Computed properties of Zr3Ti4N7 (Immm)

The starting structure is that of TiN (Fm-3m), with 3/7 of the Ti replaced by Zr in one ordered arrangement.

The geometry is from PBE (VASP, 520 eV cutoff) under symmetry constraints. Values from the machine-learned potential PET-OMat-S follow a separate relaxation.

Computing times, on virtual CPUs of a shared server
Method | k-points | One run
PBE (VASP) | 9×9×9 | 2.6 min on 8 CPUs
r2SCAN (VASP) | 9×9×9 | 5.5 min on 16 CPUs
PET-OMat-S | n/a | under 1 s on 1 CPU
One run is the wall time to compute the 14-atom cell from scratch, at fixed geometry with those k-points, plus any analysis of its bands, orbitals and charges, which differs between methods.

The density of states is a broadened average over interpolated bands, and can be 20% or more from the value at the Fermi level itself.

data_Zr3Ti4N7
_symmetry_space_group_name_H-M 'Immm'
_symmetry_Int_Tables_number 71
_cell_length_a 3.114
_cell_length_b 4.43
_cell_length_c 21.847
_cell_angle_alpha 90
_cell_angle_beta 90
_cell_angle_gamma 90
loop_
_atom_site_label
_atom_site_fract_x
_atom_site_fract_y
_atom_site_fract_z
N1 0 0.5 0.1378
N2 0.5 0 0.2112
N3 0.5 0 0.0738
N4 0 0.5 0
Ti1 0 0 0.14
Ti2 0 0 0.4276
Zr1 0 0 0.2888
Zr2 0 0 0

At 0 K, PET-OMat-S finds no imaginary vibration in a supercell of 56 atoms.

Method | Formation energy (eV/atom) | Volume per atom (Å³) | Bulk modulus (GPa) | Density of states within 0.4 eV of E_F (states/eV per atom)
PBE | −1.697 | 10.76 | n/a | 0.40
PET-OMat-S | −1.748 | 10.78 | 249 | n/a

It has no band gap in PBE, and the states at the Fermi level are mainly Ti d and Zr d.